Relaxed structures: Cr2CoAl

In Cr2CoAl, every Cr atom was replaced by Nb or Mo. Each began in the structure of Cr2CoAl, and the atoms and the lattice relaxed within its symmetry.

Mo2CoAl (F-43m), held on the lattice of Cr2CoAl, spin-polarized, relaxed in PBE (Quantum ESPRESSO):
{"group": "F-43m", "cell": {"a": 5.729}, "sites": [["Al", "4d", 0.25, 0.25, 0.75], ["Co", "4b", 0, 0, 0.5], ["Mo", "4a", 0, 0, 0], ["Mo", "4c", 0.25, 0.25, 0.25]]}
